Tetragonal Ag2TlInI4 from first principles

Ag2TlInI4 was derived from AgTlI2 (I4/mcm) by replacing 50% of the Tl by In in an ordered pattern.

How was it computed?
VASP relaxed the cell in PBEsol, with PBE PAW potentials (Ag, In_d, I, Tl_d), a 450 eV cutoff, Gaussian smearing of 0.02 eV. That geometry also served for the hybrid HSEsol (VASP). A copy was also relaxed with the machine-learned potential PET-OMAD-S.

Computing times, on virtual CPUs of a shared Intel Xeon server
Method | k-points | One run
PBEsol (VASP) | 4×4×4 | not given
r2SCAN (GPAW) | 4×4×4 | 2.7 min on 4 CPUs
HSEsol (VASP) | 3×3×3 | not given
PET-OMAD-S | n/a | under 1 s on 1 CPU
One run is the wall time to compute the 8-atom cell from scratch, at fixed geometry with those k-points, plus any analysis of its bands, orbitals and charges, which differs between methods.

Spin-orbit coupling is left out of the properties listed below, though the crystal holds I and Tl. The formation energy's elemental references include the I2 molecule.

Where are the atoms?
The crystal is tetragonal (I422). Its primitive cell in JSON:
{"lattice_angstrom": [[4.1005, -4.1005, 3.7574], [-4.1005, 4.1005, 3.7574], [-4.1005, -4.1005, -3.7574]], "species": ["Ag", "Ag", "I", "I", "I", "I", "In", "Tl"], "fractional": [[0.75, 0.25, 0.5], [0.25, 0.75, 0.5], [0.3182, 0.8182, 0.1364], [0.8182, 0.6818, 0.5], [0.6818, 0.1818, 0.8636], [0.1818, 0.3182, 0.5], [0.25, 0.25, 0.0], [0.75, 0.75, 0.0]]}

What is known of its stability?
At 0 K, PBEsol finds a vibration that is very soft or unstable.

What does the calculation predict?
Property | PBEsol | HSEsol | PET-OMAD-S
Band gap (eV) | 0.75 | 1.26 | n/a
Formation energy (eV/atom) | −0.503 | n/a | −0.461
Volume per atom (Å³) | 31.59 | n/a | 31.57
Bulk modulus (GPa) | 24 | n/a | 22

In PBEsol the gap is direct; the valence edge is mainly I p and In s; the conduction edge is mainly In p and Tl p.